Relaxed structures: Ba2TiSnO6

Superlattices of Ba2TiSnO6 and Sr2TiSnO6 were built with (001) interfaces. Each has n planes of Ba and then n of Sr, and n was varied. Each stands free: its atoms and lattice relaxed, so the two kinds of layer share one in-plane lattice. The two pure crystals are given unstrained, in the same structure.

BaSrTiSnO6 (P4mm), 1 + 1 superlattice, unstable to distortion according to a learned potential, relaxed in PBEsol (GPAW):
{"group": "P4mm", "cell": {"a": 4.021, "c": 8.015}, "sites": [["Ba", "1b", 0.5, 0.5, 0.7762], ["O", "1a", 0, 0, 0.2941], ["O", "1a", 0, 0, 0.7778], ["O", "2c", 0, 0.5, 0.0483], ["O", "2c", 0, 0.5, 0.5294], ["Sn", "1a", 0, 0, 0.0363], ["Sr", "1b", 0.5, 0.5, 0.292], ["Ti", "1a", 0, 0, 0.5281]]}
